Relaxed structures: WMo6C7

Hydrostatic pressure was applied to WMo6C7. The atoms and the lattice relaxed at each pressure.

WMo6C7 (P-6m2), relaxed in PBEsol (GPAW):
{"group": "P-6m2", "cell": {"a": 2.89, "c": 19.66}, "sites": [["C", "1c", "1/3", "2/3", 0], ["C", "2h", "1/3", "2/3", 0.1427], ["C", "2h", "1/3", "2/3", 0.2854], ["C", "2h", "1/3", "2/3", 0.4282], ["Mo", "2g", 0, 0, 0.0713], ["Mo", "2g", 0, 0, 0.214], ["Mo", "2g", 0, 0, 0.3566], ["W", "1b", 0, 0, 0.5]]}

WMo6C7 (P-6m2), relaxed in rev-vdW-DF2 (VASP):
{"group": "P-6m2", "cell": {"a": 2.907, "c": 19.777}, "sites": [["C", "1c", "1/3", "2/3", 0], ["C", "2h", "1/3", "2/3", 0.1427], ["C", "2h", "1/3", "2/3", 0.2854], ["C", "2h", "1/3", "2/3", 0.4281], ["Mo", "2g", 0, 0, 0.0713], ["Mo", "2g", 0, 0, 0.214], ["Mo", "2g", 0, 0, 0.3567], ["W", "1b", 0, 0, 0.5]]}

WMo6C7 (P-6m2), relaxed in revTPSS (VASP):
{"group": "P-6m2", "cell": {"a": 2.903, "c": 19.798}, "sites": [["C", "1c", "1/3", "2/3", 0], ["C", "2h", "1/3", "2/3", 0.1427], ["C", "2h", "1/3", "2/3", 0.2854], ["C", "2h", "1/3", "2/3", 0.4283], ["Mo", "2g", 0, 0, 0.0714], ["Mo", "2g", 0, 0, 0.2141], ["Mo", "2g", 0, 0, 0.3567], ["W", "1b", 0, 0, 0.5]]}

WMo6C7 (P-6m2), relaxed in PBE (SIESTA):
{"group": "P-6m2", "cell": {"a": 2.92, "c": 19.809}, "sites": [["C", "1c", "1/3", "2/3", 0], ["C", "2h", "1/3", "2/3", 0.1427], ["C", "2h", "1/3", "2/3", 0.2853], ["C", "2h", "1/3", "2/3", 0.4282], ["Mo", "2g", 0, 0, 0.0713], ["Mo", "2g", 0, 0, 0.214], ["Mo", "2g", 0, 0, 0.3566], ["W", "1b", 0, 0, 0.5]]}

WMo6C7 (P-6m2), at 2 GPa, relaxed in PBEsol (GPAW):
{"group": "P-6m2", "cell": {"a": 2.885, "c": 19.632}, "sites": [["C", "1c", "1/3", "2/3", 0], ["C", "2h", "1/3", "2/3", 0.1427], ["C", "2h", "1/3", "2/3", 0.2854], ["C", "2h", "1/3", "2/3", 0.4282], ["Mo", "2g", 0, 0, 0.0713], ["Mo", "2g", 0, 0, 0.214], ["Mo", "2g", 0, 0, 0.3566], ["W", "1b", 0, 0, 0.5]]}

WMo6C7 (P-6m2), at 2 GPa, relaxed in revTPSS (VASP):
{"group": "P-6m2", "cell": {"a": 2.897, "c": 19.769}, "sites": [["C", "1c", "1/3", "2/3", 0], ["C", "2h", "1/3", "2/3", 0.1427], ["C", "2h", "1/3", "2/3", 0.2854], ["C", "2h", "1/3", "2/3", 0.4283], ["Mo", "2g", 0, 0, 0.0713], ["Mo", "2g", 0, 0, 0.214], ["Mo", "2g", 0, 0, 0.3567], ["W", "1b", 0, 0, 0.5]]}

WMo6C7 (P-6m2), at 2 GPa, relaxed in PBE (SIESTA):
{"group": "P-6m2", "cell": {"a": 2.914, "c": 19.781}, "sites": [["C", "1c", "1/3", "2/3", 0], ["C", "2h", "1/3", "2/3", 0.1427], ["C", "2h", "1/3", "2/3", 0.2853], ["C", "2h", "1/3", "2/3", 0.4282], ["Mo", "2g", 0, 0, 0.0713], ["Mo", "2g", 0, 0, 0.214], ["Mo", "2g", 0, 0, 0.3566], ["W", "1b", 0, 0, 0.5]]}

WMo6C7 (P-6m2), at 4 GPa, relaxed in PBEsol (GPAW):
{"group": "P-6m2", "cell": {"a": 2.879, "c": 19.605}, "sites": [["C", "1c", "1/3", "2/3", 0], ["C", "2h", "1/3", "2/3", 0.1427], ["C", "2h", "1/3", "2/3", 0.2853], ["C", "2h", "1/3", "2/3", 0.4281], ["Mo", "2g", 0, 0, 0.0713], ["Mo", "2g", 0, 0, 0.214], ["Mo", "2g", 0, 0, 0.3566], ["W", "1b", 0, 0, 0.5]]}

WMo6C7 (P-6m2), at 4 GPa, relaxed in revTPSS (VASP):
{"group": "P-6m2", "cell": {"a": 2.891, "c": 19.741}, "sites": [["C", "1c", "1/3", "2/3", 0], ["C", "2h", "1/3", "2/3", 0.1427], ["C", "2h", "1/3", "2/3", 0.2854], ["C", "2h", "1/3", "2/3", 0.4283], ["Mo", "2g", 0, 0, 0.0713], ["Mo", "2g", 0, 0, 0.214], ["Mo", "2g", 0, 0, 0.3567], ["W", "1b", 0, 0, 0.5]]}

WMo6C7 (P-6m2), at 4 GPa, relaxed in PBE (SIESTA):
{"group": "P-6m2", "cell": {"a": 2.908, "c": 19.751}, "sites": [["C", "1c", "1/3", "2/3", 0], ["C", "2h", "1/3", "2/3", 0.1427], ["C", "2h", "1/3", "2/3", 0.2853], ["C", "2h", "1/3", "2/3", 0.4282], ["Mo", "2g", 0, 0, 0.0713], ["Mo", "2g", 0, 0, 0.214], ["Mo", "2g", 0, 0, 0.3566], ["W", "1b", 0, 0, 0.5]]}

WMo6C7 (P-6m2), at 6 GPa, relaxed in PBEsol (GPAW):
{"group": "P-6m2", "cell": {"a": 2.874, "c": 19.578}, "sites": [["C", "1c", "1/3", "2/3", 0], ["C", "2h", "1/3", "2/3", 0.1427], ["C", "2h", "1/3", "2/3", 0.2853], ["C", "2h", "1/3", "2/3", 0.4281], ["Mo", "2g", 0, 0, 0.0713], ["Mo", "2g", 0, 0, 0.214], ["Mo", "2g", 0, 0, 0.3566], ["W", "1b", 0, 0, 0.5]]}

WMo6C7 (P-6m2), at 6 GPa, relaxed in rev-vdW-DF2 (VASP):
{"group": "P-6m2", "cell": {"a": 2.89, "c": 19.691}, "sites": [["C", "1c", "1/3", "2/3", 0], ["C", "2h", "1/3", "2/3", 0.1427], ["C", "2h", "1/3", "2/3", 0.2853], ["C", "2h", "1/3", "2/3", 0.428], ["Mo", "2g", 0, 0, 0.0713], ["Mo", "2g", 0, 0, 0.214], ["Mo", "2g", 0, 0, 0.3566], ["W", "1b", 0, 0, 0.5]]}

WMo6C7 (P-6m2), at 6 GPa, relaxed in revTPSS (VASP):
{"group": "P-6m2", "cell": {"a": 2.886, "c": 19.713}, "sites": [["C", "1c", "1/3", "2/3", 0], ["C", "2h", "1/3", "2/3", 0.1427], ["C", "2h", "1/3", "2/3", 0.2854], ["C", "2h", "1/3", "2/3", 0.4283], ["Mo", "2g", 0, 0, 0.0713], ["Mo", "2g", 0, 0, 0.214], ["Mo", "2g", 0, 0, 0.3567], ["W", "1b", 0, 0, 0.5]]}

WMo6C7 (P-6m2), at 6 GPa, relaxed in PBE (SIESTA):
{"group": "P-6m2", "cell": {"a": 2.902, "c": 19.724}, "sites": [["C", "1c", "1/3", "2/3", 0], ["C", "2h", "1/3", "2/3", 0.1426], ["C", "2h", "1/3", "2/3", 0.2853], ["C", "2h", "1/3", "2/3", 0.4282], ["Mo", "2g", 0, 0, 0.0713], ["Mo", "2g", 0, 0, 0.214], ["Mo", "2g", 0, 0, 0.3566], ["W", "1b", 0, 0, 0.5]]}
